Relaxed structures: CoSn2

In CoSn2, one Co atom in 8 was replaced by Mn, Zn or Pt. All runs used one cell of 24 atoms, in which the atoms and the lattice relaxed.

Mn substituting for Co in CoSn2 (I4/mcm), 1 in 8, spin-polarized, relaxed in r2SCAN (doubtful):
{"group": "I422", "cell": {"a": 9.025, "c": 10.903}, "sites": [["Co", "2b", 0, 0, 0.5], ["Co", "4c", 0, 0.5, 0], ["Co", "4d", 0, 0.5, 0.25], ["Co", "4e", 0, 0, 0.2396], ["Mn", "2a", 0, 0, 0], ["Sn", "16k", 0.0831, 0.2482, 0.3732], ["Sn", "16k", 0.0848, 0.2582, 0.8733]]}

Mn substituting for Co in CoSn2 (I4/mcm), 1 in 8, spin-polarized, relaxed in PBEsol:
{"group": "I422", "cell": {"a": 8.933, "c": 10.766}, "sites": [["Co", "2b", 0, 0, 0.5], ["Co", "4c", 0, 0.5, 0], ["Co", "4d", 0, 0.5, 0.25], ["Co", "4e", 0, 0, 0.242], ["Mn", "2a", 0, 0, 0], ["Sn", "16k", 0.0835, 0.2487, 0.3739], ["Sn", "16k", 0.0855, 0.2547, 0.8752]]}

Zn substituting for Co in CoSn2 (I4/mcm), 1 in 8, relaxed in r2SCAN:
{"group": "I422", "cell": {"a": 9.015, "c": 10.959}, "sites": [["Co", "2b", 0, 0, 0.5], ["Co", "4c", 0, 0.5, 0], ["Co", "4d", 0, 0.5, 0.25], ["Co", "4e", 0, 0, 0.2262], ["Sn", "16k", 0.0842, 0.2467, 0.3745], ["Sn", "16k", 0.0851, 0.2635, 0.8699], ["Zn", "2a", 0, 0, 0]]}

Zn substituting for Co in CoSn2 (I4/mcm), 1 in 8, relaxed in PBEsol:
{"group": "I422", "cell": {"a": 8.968, "c": 10.882}, "sites": [["Co", "2b", 0, 0, 0.5], ["Co", "4c", 0, 0.5, 0], ["Co", "4d", 0, 0.5, 0.25], ["Co", "4e", 0, 0, 0.2289], ["Sn", "16k", 0.0845, 0.2469, 0.3743], ["Sn", "16k", 0.0856, 0.2626, 0.8706], ["Zn", "2a", 0, 0, 0]]}

Zn substituting for Co in CoSn2 (I4/mcm), 1 in 8, relaxed in HSE06:
{"group": "I422", "cell": {"a": 8.971, "c": 10.909}, "sites": [["Co", "2b", 0, 0, 0.5], ["Co", "4c", 0, 0.5, 0], ["Co", "4d", 0, 0.5, 0.25], ["Co", "4e", 0, 0, 0.2215], ["Sn", "16k", 0.0841, 0.2461, 0.375], ["Sn", "16k", 0.0845, 0.2642, 0.8692], ["Zn", "2a", 0, 0, 0]]}

Pt substituting for Co in CoSn2 (I4/mcm), 1 in 8, relaxed in r2SCAN:
{"group": "I422", "cell": {"a": 8.974, "c": 10.955}, "sites": [["Co", "2b", 0, 0, 0.5], ["Co", "4c", 0, 0.5, 0], ["Co", "4d", 0, 0.5, 0.25], ["Co", "4e", 0, 0, 0.2524], ["Pt", "2a", 0, 0, 0], ["Sn", "16k", 0.084, 0.2575, 0.871], ["Sn", "16k", 0.0854, 0.249, 0.376]]}

Pt substituting for Co in CoSn2 (I4/mcm), 1 in 8, relaxed in PBEsol:
{"group": "I422", "cell": {"a": 8.927, "c": 10.903}, "sites": [["Co", "2b", 0, 0, 0.5], ["Co", "4c", 0, 0.5, 0], ["Co", "4d", 0, 0.5, 0.25], ["Co", "4e", 0, 0, 0.2522], ["Pt", "2a", 0, 0, 0], ["Sn", "16k", 0.0846, 0.2572, 0.8712], ["Sn", "16k", 0.0856, 0.2491, 0.376]]}

Pt substituting for Co in CoSn2 (I4/mcm), 1 in 8, relaxed in HSE06:
{"group": "I422", "cell": {"a": 8.956, "c": 10.818}, "sites": [["Co", "2b", 0, 0, 0.5], ["Co", "4c", 0, 0.5, 0], ["Co", "4d", 0, 0.5, 0.25], ["Co", "4e", 0, 0, 0.2527], ["Pt", "2a", 0, 0, 0], ["Sn", "16k", 0.0835, 0.2579, 0.8712], ["Sn", "16k", 0.0847, 0.2486, 0.3758]]}
